Crystal record: Cd3Pt4Hg (I4/mmm)

Cd3Pt4Hg was modelled from Mg3Pt4Zn (I4/mmm) by replacing Mg by Cd, then replacing Zn by Hg.

Method
We optimised the atoms and lattice with plane-wave r2SCAN in our DFT code, keeping the symmetry. For comparison we relaxed it with the hybrid HSE06 (our DFT code), PBEsol (our DFT code) and the machine-learned potential PET-OMAD-S.

Computing times, on virtual CPUs of a shared Intel Xeon server
Method | k-points | One run
r2SCAN (our DFT code) | 9×9×9 | 2.7 min on 1 CPU
PBEsol (our DFT code) | 9×9×9 | 1.8 min on 1 CPU
SCAN+rVV10 (VASP) | 9×9×9 | not given
r2SCAN+SOC (our DFT code) | 9×9×9 | 90 s on 4 CPUs
HSE06 (our DFT code) | 7×7×7 | 58 s on 8 CPUs
HSE12 (our DFT code) | 7×7×7 | 63 s on 8 CPUs
PET-OMAD-S | n/a | under 1 s on 1 CPU
One run is the wall time to compute the 8-atom cell from scratch, at fixed geometry with those k-points, plus any analysis of its bands, orbitals and charges, which differs between methods.

HSE06 tends to make a metal's bands too wide and its moments too large, so a GGA is often nearer to measurement. The density of states is a broadened average over interpolated bands, and can be 20% or more from the value at the Fermi level itself.

Structure
The crystal is tetragonal (I4/mmm). Its primitive cell in extended XYZ format, in Å:
8
Lattice="-4.2088 0 0 0 4.2088 0 2.1044 -2.1044 -7.745" pbc="T T T"
Cd 0 0 0
Cd -2.104 2.104 -3.871
Cd 0 0 -3.874
Hg -2.104 2.104 0
Pt -2.104 0 -5.791
Pt 0 2.104 -1.954
Pt 0 2.104 -5.791
Pt -2.104 0 -1.954

Properties
Property | r2SCAN | HSE06 | PBEsol | PET-OMAD-S
Formation energy (eV/atom) | −0.312 | −0.395 | −0.264 | −0.256
Volume per atom (Å³) | 17.15 | 17.17 | 16.76 | 16.77
Bulk modulus (GPa) | n/a | 155 | 171 | 161
Density of states at E_F (states/eV per atom) | 0.25 | 0.20 | 0.26 | n/a
Shear modulus (GPa) | n/a | 56 | 52 | 48
Debye temperature from elasticity (K) | n/a | 243 | 234 | 225
Highest phonon at Γ (cm⁻¹) | 170 | 171 | 175 | 173

It has no band gap in r2SCAN. It has none in HSE06 or HSE12 either.

Stability
At 0 K, r2SCAN finds no imaginary vibration at the zone centre.